Relaxed structures: Ba2PtO4

In Ba2PtO4, every Pt atom was replaced by Sn, Hf or Pb. Each began in the structure of Ba2PtO4, and the atoms and the lattice relaxed within its symmetry.

Ba2PtO4 (Pbam), relaxed in r2SCAN+rVV10 (our DFT code):
{"group": "Pbam", "cell": {"a": 6.419, "b": 10.248, "c": 3.385}, "sites": [["Ba", "4g", 0.069, 0.3267, 0], ["O", "4g", 0.1775, 0.0533, 0], ["O", "4h", 0.1268, 0.8177, 0.5], ["Pt", "2b", 0, 0, 0.5]]}

Ba2PtO4 (Pbam), relaxed in r2SCAN-L (VASP):
{"group": "Pbam", "cell": {"a": 6.455, "b": 10.297, "c": 3.43}, "sites": [["Ba", "4g", 0.073, 0.325, 0], ["O", "4g", 0.1795, 0.0526, 0], ["O", "4h", 0.1262, 0.816, 0.5], ["Pt", "2b", 0, 0, 0.5]]}

Ba2PtO4 (Pbam), relaxed in HSE12 (our DFT code):
{"group": "Pbam", "cell": {"a": 6.422, "b": 10.338, "c": 3.356}, "sites": [["Ba", "4g", 0.0723, 0.3243, 0], ["O", "4g", 0.1784, 0.0496, 0], ["O", "4h", 0.1232, 0.82, 0.5], ["Pt", "2b", 0, 0, 0.5]]}

Ba2SnO4 (Pbam), relaxed in HSE06 (our DFT code):
{"group": "Pbam", "cell": {"a": 6.432, "b": 10.582, "c": 3.443}, "sites": [["Ba", "4g", 0.0654, 0.3227, 0], ["O", "4g", 0.1986, 0.0499, 0], ["O", "4h", 0.1235, 0.8245, 0.5], ["Sn", "2b", 0, 0, 0.5]]}

Ba2SnO4 (Pbam), relaxed in r2SCAN+rVV10 (our DFT code):
{"group": "Pbam", "cell": {"a": 6.451, "b": 10.518, "c": 3.433}, "sites": [["Ba", "4g", 0.0638, 0.3237, 0], ["O", "4g", 0.1976, 0.0517, 0], ["O", "4h", 0.125, 0.8237, 0.5], ["Sn", "2b", 0, 0, 0.5]]}

Ba2SnO4 (Pbam), relaxed in r2SCAN-L (VASP):
{"group": "Pbam", "cell": {"a": 6.465, "b": 10.57, "c": 3.464}, "sites": [["Ba", "4g", 0.0652, 0.323, 0], ["O", "4g", 0.1994, 0.0513, 0], ["O", "4h", 0.125, 0.8229, 0.5], ["Sn", "2b", 0, 0, 0.5]]}

Ba2SnO4 (Pbam), relaxed in HSE12 (our DFT code):
{"group": "Pbam", "cell": {"a": 6.421, "b": 10.561, "c": 3.433}, "sites": [["Ba", "4g", 0.065, 0.3228, 0], ["O", "4g", 0.198, 0.0499, 0], ["O", "4h", 0.1236, 0.8249, 0.5], ["Sn", "2b", 0, 0, 0.5]]}

Ba2HfO4 (Pbam), unstable to distortion according to a learned potential, relaxed in PBEsol (our DFT code):
{"group": "Pbam", "cell": {"a": 6.374, "b": 10.599, "c": 3.403}, "sites": [["Ba", "4g", 0.0627, 0.323, 0], ["Hf", "2b", 0, 0, 0.5], ["O", "4g", 0.1982, 0.0475, 0], ["O", "4h", 0.128, 0.8221, 0.5]]}

Ba2HfO4 (Pbam), unstable to distortion according to a learned potential, relaxed in r2SCAN (our DFT code):
{"group": "Pbam", "cell": {"a": 6.435, "b": 10.694, "c": 3.423}, "sites": [["Ba", "4g", 0.0623, 0.3229, 0], ["Hf", "2b", 0, 0, 0.5], ["O", "4g", 0.1966, 0.0477, 0], ["O", "4h", 0.1273, 0.8236, 0.5]]}

Ba2HfO4 (Pbam), unstable to distortion according to a learned potential, relaxed in r2SCAN+rVV10 (our DFT code):
{"group": "Pbam", "cell": {"a": 6.419, "b": 10.629, "c": 3.41}, "sites": [["Ba", "4g", 0.0615, 0.3234, 0], ["Hf", "2b", 0, 0, 0.5], ["O", "4g", 0.1965, 0.0483, 0], ["O", "4h", 0.1283, 0.823, 0.5]]}

Ba2HfO4 (Pbam), unstable to distortion according to a learned potential, relaxed in r2SCAN-L (VASP):
{"group": "Pbam", "cell": {"a": 6.419, "b": 10.671, "c": 3.417}, "sites": [["Ba", "4g", 0.0621, 0.3231, 0], ["Hf", "2b", 0, 0, 0.5], ["O", "4g", 0.1966, 0.0476, 0], ["O", "4h", 0.1274, 0.8235, 0.5]]}

Ba2HfO4 (Pbam), unstable to distortion according to a learned potential, relaxed in HSE12 (our DFT code):
{"group": "Pbam", "cell": {"a": 6.397, "b": 10.701, "c": 3.418}, "sites": [["Ba", "4g", 0.0626, 0.3226, 0], ["Hf", "2b", 0, 0, 0.5], ["O", "4g", 0.1978, 0.0466, 0], ["O", "4h", 0.1269, 0.8236, 0.5]]}

Ba2PbO4 (Pbam), relaxed in HSE06 (our DFT code):
{"group": "Pbam", "cell": {"a": 6.484, "b": 10.643, "c": 3.588}, "sites": [["Ba", "4g", 0.0685, 0.3221, 0], ["O", "4g", 0.2094, 0.0509, 0], ["O", "4h", 0.1264, 0.8181, 0.5], ["Pb", "2b", 0, 0, 0.5]]}

Ba2PbO4 (Pbam), relaxed in r2SCAN+rVV10 (our DFT code):
{"group": "Pbam", "cell": {"a": 6.513, "b": 10.577, "c": 3.583}, "sites": [["Ba", "4g", 0.0684, 0.3226, 0], ["O", "4g", 0.209, 0.053, 0], ["O", "4h", 0.1281, 0.8159, 0.5], ["Pb", "2b", 0, 0, 0.5]]}

Ba2PbO4 (Pbam), relaxed in r2SCAN-L (VASP):
{"group": "Pbam", "cell": {"a": 6.533, "b": 10.638, "c": 3.618}, "sites": [["Ba", "4g", 0.0698, 0.3219, 0], ["O", "4g", 0.2112, 0.0525, 0], ["O", "4h", 0.1284, 0.8145, 0.5], ["Pb", "2b", 0, 0, 0.5]]}

Ba2PbO4 (Pbam), relaxed in HSE12 (our DFT code):
{"group": "Pbam", "cell": {"a": 6.471, "b": 10.617, "c": 3.576}, "sites": [["Ba", "4g", 0.068, 0.3221, 0], ["O", "4g", 0.2086, 0.0509, 0], ["O", "4h", 0.1264, 0.8187, 0.5], ["Pb", "2b", 0, 0, 0.5]]}

Ba2SnO4 (Pbam), held on the lattice of Ba2PtO4, relaxed in HSE06 (our DFT code):
{"group": "Pbam", "cell": {"a": 6.436, "b": 10.345, "c": 3.368}, "sites": [["Ba", "4g", 0.0634, 0.3244, 0], ["O", "4g", 0.1966, 0.0528, 0], ["O", "4h", 0.1269, 0.8225, 0.5], ["Sn", "2b", 0, 0, 0.5]]}

Ba2SnO4 (Pbam), held on the lattice of Ba2PtO4, relaxed in PBEsol (our DFT code):
{"group": "Pbam", "cell": {"a": 6.366, "b": 10.24, "c": 3.383}, "sites": [["Ba", "4g", 0.0632, 0.3253, 0], ["O", "4g", 0.1987, 0.0541, 0], ["O", "4h", 0.1283, 0.8198, 0.5], ["Sn", "2b", 0, 0, 0.5]]}

Ba2SnO4 (Pbam), held on the lattice of Ba2PtO4, relaxed in r2SCAN (our DFT code):
{"group": "Pbam", "cell": {"a": 6.451, "b": 10.318, "c": 3.399}, "sites": [["Ba", "4g", 0.0629, 0.3249, 0], ["O", "4g", 0.1956, 0.0538, 0], ["O", "4h", 0.1278, 0.822, 0.5], ["Sn", "2b", 0, 0, 0.5]]}

Ba2SnO4 (Pbam), held on the lattice of Ba2PtO4, relaxed in r2SCAN+rVV10 (our DFT code):
{"group": "Pbam", "cell": {"a": 6.419, "b": 10.247, "c": 3.384}, "sites": [["Ba", "4g", 0.0621, 0.3258, 0], ["O", "4g", 0.1955, 0.0545, 0], ["O", "4h", 0.1288, 0.8214, 0.5], ["Sn", "2b", 0, 0, 0.5]]}

Ba2SnO4 (Pbam), held on the lattice of Ba2PtO4, relaxed in r2SCAN-L (VASP):
{"group": "Pbam", "cell": {"a": 6.455, "b": 10.297, "c": 3.43}, "sites": [["Ba", "4g", 0.0643, 0.3246, 0], ["O", "4g", 0.197, 0.054, 0], ["O", "4h", 0.1282, 0.8206, 0.5], ["Sn", "2b", 0, 0, 0.5]]}

Ba2SnO4 (Pbam), held on the lattice of Ba2PtO4, relaxed in HSE12 (our DFT code):
{"group": "Pbam", "cell": {"a": 6.421, "b": 10.339, "c": 3.356}, "sites": [["Ba", "4g", 0.0629, 0.3245, 0], ["O", "4g", 0.1962, 0.0526, 0], ["O", "4h", 0.1269, 0.8229, 0.5], ["Sn", "2b", 0, 0, 0.5]]}
